Au3Ga (R3)

This crystal was modelled from Au3Al (Immm) by replacing Al by Ga, then relaxing it anew from a structure of space group R3.

PBEsol: plane-wave DFT (GPAW), gave the structure

Computing times, on virtual CPUs of a shared Intel Xeon server
Method | k-points | One run
PBEsol (GPAW) | 4×4×4 | 2.4 min on 6 CPUs
SCAN+rVV10 (VASP) | 4×4×4 | not given
r2SCAN (GPAW) | 4×4×4 | 5.1 min on 8 CPUs
One run is the wall time to compute the 20-atom cell from scratch, at fixed geometry with those k-points, plus any analysis of its bands, orbitals and charges, which differs between methods.

A machine-learned potential finds that this structure, once disturbed, distorts and gains at least 14 meV per atom. The density of states is a broadened average over interpolated bands, and can be 20% or more from the value at the Fermi level itself. In PBEsol another structure, of space group Immm, lies 22 meV/atom lower.

Trigonal, R3 (No. 146, hexagonal axes), with a = 9.811 Å, c = 12.223 Å
Ga 3a (0, 0, 0.1829), 3a (0, 0, 0.8228), 9b (0.2157, 0.3012, 0.2437)
Au 9b (0.1645, 0.1717, 0.0022), 9b (0.0522, 0.1973, 0.6277), 9b (0.3029, 0.0733, 0.1785), 9b (0.5860, 0.0459, 0.1150), 9b (0.1921, 0.0624, 0.4023)

Method | Formation energy (eV/atom) | Volume per atom (Å³) | Density of states within 0.4 eV of E_F (states/eV per atom)
PBEsol | −0.106 | 16.98 | 0.24

It has no band gap in PBEsol. The machine-learned potential PET-OMat-S has no result, as it relaxes the crystal to another structure.